Crystal record: In3GaSc2P6 (C222)

This crystal was modelled from In3GaAl2Sb6 (C222; itself made from InAlSb2 by substitution) by replacing Sb by P, then replacing Al by Sc.

Method
We optimised the atoms and lattice with plane-wave HSE06 in VASP, keeping the symmetry. We then ran PBEsol+SOC (GPAW) on the result. For comparison we relaxed it with r2SCAN (VASP).

Computing times, on virtual CPUs of a shared Intel Xeon server
Method | k-points | One run
HSE06 (VASP) | 2×2×2 | not given
r2SCAN (VASP) | 5×5×5 | not given
PBEsol+SOC (GPAW) | 5×5×5 | 6.5 min on 4 CPUs
MS0 (VASP) | 5×5×5 | not given
One run is the wall time to compute the 12-atom cell from scratch, at fixed geometry with those k-points, plus any analysis of its bands, orbitals and charges, which differs between methods. Semilocal runs correct the energies, forces and stresses of HSE06 (VASP) for a coarse k-mesh, and a single run's time leaves them out.

The formation energy's elemental references include orthorhombic P. Optical values are for the mean permittivity over polarisations, from direct transitions, broadened by 0.1 eV or more, and lack excitons, local fields and phonons. They have a k-mesh of their own (8×8×8), which can leave them a few per cent off. For HSE06 they come from its own bands, often on a coarser mesh. The onset of absorption is not the band gap. In tests on known crystals, it was typically 23% too low in PBEsol and 8% too low in r2SCAN, but 9% too high with the hybrid HSE06. In tests on transparent crystals, the index at 589 nm was typically 11% too high in PBEsol and 6% too high in r2SCAN, and 3 or 4% off with the hybrid HSE06. The HSE06 k-mesh is coarse, which can put its gap about 0.1 eV off.

Properties
Band gap (eV): HSE06 gives 2.20, r2SCAN gives 1.67, PBEsol+SOC gives 1.28
Formation energy (eV/atom): HSE06 gives −0.590, r2SCAN gives −0.618
Volume per atom (Å³): HSE06 gives 24.90, r2SCAN gives 24.94
Onset of strong absorption (10 per μm), in eV: HSE06 gives 2.98, r2SCAN gives 2.47
Reflectance at 589 nm (%): HSE06 gives 27.3, r2SCAN gives 33.7
Refractive index at 589 nm: HSE06 gives 3.19, r2SCAN gives 3.76

In HSE06 the gap is indirect; the valence edge is mainly P p and Sc d; the conduction edge is mainly Sc d and In s. PBEsol in the program VASP disagrees on the formation energy, giving −0.431 eV/atom.

Stability
At 0 K, the machine-learned potential PET-OMAD-S finds no imaginary vibration in a supercell of 24 atoms.

Structure
{"space_group": "C222 (No. 21)", "abc_angstrom": [5.858, 17.707, 5.761], "angles": [90, 90, 90], "sites": [["Sc", "4g", 0, 0.3337, 0], ["Ga", "2a", 0, 0, 0], ["In", "4h", 0, 0.1622, 0.5], ["In", "2c", 0, 0.5, 0.5], ["P", "8l", 0.2606, 0.5785, 0.2341], ["P", "4k", 0.25, 0.25, 0.2551]]}